Relaxed structures: CsFeMo2O8

One point defect at a time was put into CsFeMo2O8: Mo vacancy; Li interstitial. The perfect cell has 36 atoms. Its lattice was held, and the atoms relaxed.

CsFeMo2O8 (P-3), spin-polarized, not the ground state, relaxed in r2SCAN:
{"group": "P-3", "cell": {"a": 5.563, "c": 8.205}, "sites": [["Cs", "1a", 0, 0, 0], ["Fe", "1b", 0, 0, 0.5], ["Mo", "2d", "1/3", "2/3", 0.7071], ["O", "2d", "1/3", "2/3", 0.9173], ["O", "6g", 0.0892, 0.3242, 0.642]]}

CsFeMo2O8 (P-3), spin-polarized, not the ground state, relaxed in PBEsol:
{"group": "P-3", "cell": {"a": 5.668, "c": 7.988}, "sites": [["Cs", "1a", 0, 0, 0], ["Fe", "1b", 0, 0, 0.5], ["Mo", "2d", "1/3", "2/3", 0.2865], ["O", "2d", "1/3", "2/3", 0.0704], ["O", "6g", 0.1263, 0.8029, 0.3542]]}

A neutral Mo vacancy in CsFeMo2O8 (P-3), 36-atom cell, spin-polarized, not the ground state, relaxed in r2SCAN:
35
Lattice="-2.7813 4.8173 -8.2045 5.5626 0 -8.2045 -2.7813 -4.8173 -8.2045" pbc="T T T"
Fe -0.079 0.014 -20.618
O 0.344 -1.609 -19.509
O -1.583 0.316 -19.328
O 1.081 1.021 -19.307
Cs -0.09 -0.012 -16.473
Cs 2.779 -4.774 -16.362
O -2.819 -1.567 -15.78
O -0.021 3.151 -15.789
Mo -2.77 -1.589 -14.053
Mo -0.021 3.124 -14.065
O 2.971 -0.963 -13.984
O -1.11 -1.113 -13.568
O -0.33 1.435 -13.551
O -3.995 -0.454 -13.471
O 2.357 0.047 -13.465
O 1.59 3.624 -13.528
O 2.341 -3.529 -13.338
Fe -0.136 -0.013 -12.258
O 0.466 -1.628 -11.382
O -1.609 -3.726 -11.263
O -2.499 3.182 -11.25
O 1.115 1.052 -11.19
O -1.627 0.353 -11.13
O 4.04 0.429 -11.14
Mo 0.009 -3.238 -10.735
Mo 2.755 1.588 -10.707
Mo -2.874 1.564 -10.63
O -0.05 -3.108 -9.011
O 2.766 1.682 -8.982
O -2.845 1.62 -8.907
Cs 0.032 0.029 -8.204
O -1.207 -1.073 -5.482
O 1.473 -0.591 -5.32
O -0.356 1.568 -5.336
Fe -0.095 -0.029 -4.19

A neutral Mo vacancy in CsFeMo2O8 (P-3), 36-atom cell, spin-polarized, not the ground state, relaxed in PBEsol:
35
Lattice="-2.8342 4.9091 -7.9885 5.6685 0 -7.9885 -2.8342 -4.9091 -7.9885" pbc="T T T"
Cs -0.003 0.002 -23.933
Fe -0.078 -0.017 -20.084
O 0.131 -1.614 -18.925
O -1.577 0.478 -18.876
O 1.146 0.927 -18.801
O 2.618 1.648 -16.525
Cs -0.176 0.005 -16.069
O -2.886 -1.598 -15.46
O -0.082 3.216 -15.429
Mo -2.819 -1.645 -13.731
O 3.122 -0.973 -13.675
Mo -0.003 3.165 -13.703
O 2.534 0.093 -13.339
O -1.235 -0.964 -13.235
O -0.196 1.454 -13.193
O 1.591 3.768 -13.223
O 2.555 -3.647 -13.072
O -4.164 -0.684 -13.101
Fe -0.234 0.038 -11.884
O 0.263 -1.638 -11.089
O 4.142 0.603 -10.958
O -1.616 -3.915 -10.865
O 1.195 0.924 -10.888
O -2.745 3.287 -10.819
O -1.62 0.546 -10.734
Mo -0.021 -3.286 -10.425
Mo 2.779 1.615 -10.413
Mo -2.999 1.625 -10.259
O 0.001 -3.161 -8.699
O 2.832 1.635 -8.685
Cs 0.127 -0.005 -7.986
O -1.093 -1.039 -5.376
O -0.11 1.56 -5.257
O 1.522 -0.726 -5.083
Fe -0.065 -0.045 -4.079

A neutral Li interstitial in CsFeMo2O8 (P-3), 36-atom cell, spin-polarized, not the ground state, relaxed in r2SCAN:
37
Lattice="-2.7813 4.8173 -8.2045 5.5626 0 -8.2045 -2.7813 -4.8173 -8.2045" pbc="T T T"
Fe 0.07 0.032 -20.604
O 1.238 1.208 -19.457
O 0.643 -1.52 -19.429
O -1.481 0.433 -19.398
Cs 2.764 -4.782 -16.442
Cs 0.1 0.065 -16.421
O -2.544 -1.614 -15.839
O 2.87 -1.55 -15.803
O 0.014 3.257 -15.736
Mo -2.778 -1.588 -14.128
Mo 2.827 -1.58 -14.073
Mo 0.016 3.253 -14.008
O -4.04 -0.408 -13.711
O 2.412 -3.235 -13.566
O 1.551 -0.451 -13.529
O -0.437 1.614 -13.475
O 1.659 3.663 -13.472
O -1.284 -1.132 -13.249
Fe 0.109 0.096 -12.316
Li -1.876 -1.482 -11.357
O 1.246 1.248 -11.174
O -2.25 3.291 -11.159
O -1.606 -3.49 -11.13
O 0.393 -1.539 -11.059
O 4.073 0.451 -11.133
O -1.53 0.394 -11.029
Mo 0.099 -3.23 -10.579
Mo -2.734 1.676 -10.618
Mo 2.89 1.687 -10.647
O 0.11 -3.285 -8.857
O -2.843 1.724 -8.896
O 2.889 1.724 -8.922
Cs 0.12 0.045 -8.206
O -0.44 1.611 -5.35
O -1.128 -1.117 -5.277
O 1.618 -0.335 -5.268
Fe 0.042 0.051 -4.137

A neutral Li interstitial in CsFeMo2O8 (P-3), 36-atom cell, spin-polarized, not the ground state, relaxed in PBEsol:
37
Lattice="-2.8342 4.9091 -7.9885 5.6685 0 -7.9885 -2.8342 -4.9091 -7.9885" pbc="T T T"
Fe 0.07 0.035 -20.082
O 0.414 -1.532 -18.869
O -1.442 0.622 -18.91
O 1.347 1.081 -18.945
Cs 0.086 0.06 -16.026
O -2.568 -1.621 -15.477
O 2.933 -1.539 -15.485
O -0.013 3.308 -15.421
Mo -2.815 -1.639 -13.767
Mo 2.875 -1.608 -13.753
Mo 0.006 3.299 -13.692
O -4.195 -0.597 -13.353
O 2.644 -3.307 -13.278
O 1.482 -0.627 -13.193
O 1.593 3.89 -13.164
O -0.279 1.616 -13.147
O -1.368 -1.056 -12.877
Fe 0.126 0.097 -12
Li -1.769 -1.398 -10.979
O -1.565 -3.653 -10.854
O 1.349 1.1 -10.859
O -2.453 3.361 -10.855
O 4.252 0.629 -10.806
O 0.25 -1.534 -10.688
O -1.474 0.529 -10.708
Mo 0.095 -3.272 -10.271
Mo -2.788 1.703 -10.309
Mo 2.933 1.716 -10.311
O 0.108 -3.401 -8.551
O -2.923 1.748 -8.587
O 2.926 1.741 -8.583
Cs 5.644 0.019 -8.028
Cs 0.149 0.074 -7.971
O -0.295 1.603 -5.254
O 1.548 -0.51 -5.154
O -1.254 -0.989 -5.135
Fe 0.039 0.052 -4.026
